NbVPd8 (Cmmm)

This crystal was modelled from NbAu4 (I4/mmm) by replacing 50% of the Nb by V in an ordered pattern, then replacing Au by Pd.

We optimised the atoms and lattice with plane-wave r2SCAN, keeping the symmetry. For comparison we relaxed it with the hybrid HSE06, PBEsol and the machine-learned potential PET-OMat-S.

Computing times, on virtual CPUs of a shared AMD EPYC server
Method | k-points | One run
r2SCAN | 8×7×7 | 1.9 min on 1 CPU
PBEsol | 8×7×7 | 75 s on 1 CPU
HSE06 | 8×7×7 | 60 s on 12 CPUs
PET-OMat-S | n/a | under 1 s on 1 CPU
PBEsol+DMFT (w2dynamics) | 10×10×10 | not given
One run is the wall time to compute the 10-atom cell from scratch, at fixed geometry with those k-points, plus any analysis of its bands, orbitals and charges, which differs between methods. DMFT's k-points and times are for primitive cells, which can have fewer atoms, and one run covers its bands and all the iterations of its loop.

HSE06 tends to make a metal's bands too wide and its moments too large, so a GGA is often nearer to measurement. The density of states is a broadened average over interpolated bands, and can be 20% or more from the value at the Fermi level itself.

The crystal is orthorhombic, Cmmm (No. 65), with a = 3.899 Å, b = 19.773 Å, c = 3.883 Å. Its sites are V 2a (0, 0, 0); Nb 2c (0, 1/2, 1/2); Pd 4i (0, 0.1992, 0), 4j (0, 0.3002, 1/2), 4i (0, 0.4038, 0), 4j (0, 0.0962, 1/2).

At 0 K, r2SCAN finds no imaginary vibration at the zone centre.

Formation energy (eV/atom): r2SCAN gives −0.197, HSE06 gives −0.260, PBEsol gives −0.198, PET-OMat-S gives −0.191
Volume per atom (Å³): r2SCAN gives 14.97, HSE06 gives 14.94, PBEsol gives 14.62, PET-OMat-S gives 15.39
Bulk modulus (GPa): PBEsol gives 206, PET-OMat-S gives 164
Density of states at E_F (states/eV per atom): r2SCAN gives 0.96, HSE06 gives 0.60, PBEsol gives 1.07
Shear modulus (GPa): PBEsol gives 75, PET-OMat-S gives 57
Debye temperature from elasticity (K): PBEsol gives 353, PET-OMat-S gives 309
Highest phonon at Γ (cm⁻¹): r2SCAN gives 251, PBEsol gives 254, PET-OMat-S gives 239

It has no band gap in r2SCAN, and the states at the Fermi level are mainly Pd d. It has none in HSE06 either. Dynamical mean-field theory (PBEsol+DMFT in w2dynamics; U = 3 eV and J = 0.48 eV on Nb d; U = 5.1 eV and J = 0.7 eV on Pd d; U = 4.9 eV and J = 0.64 eV on V d) describes the paramagnet at 600 K. Such results depend on U and J. The paramagnet is a Fermi liquid. It has a mass enhancement of 1.3 and unscreened d moments of up to 0.7 μB.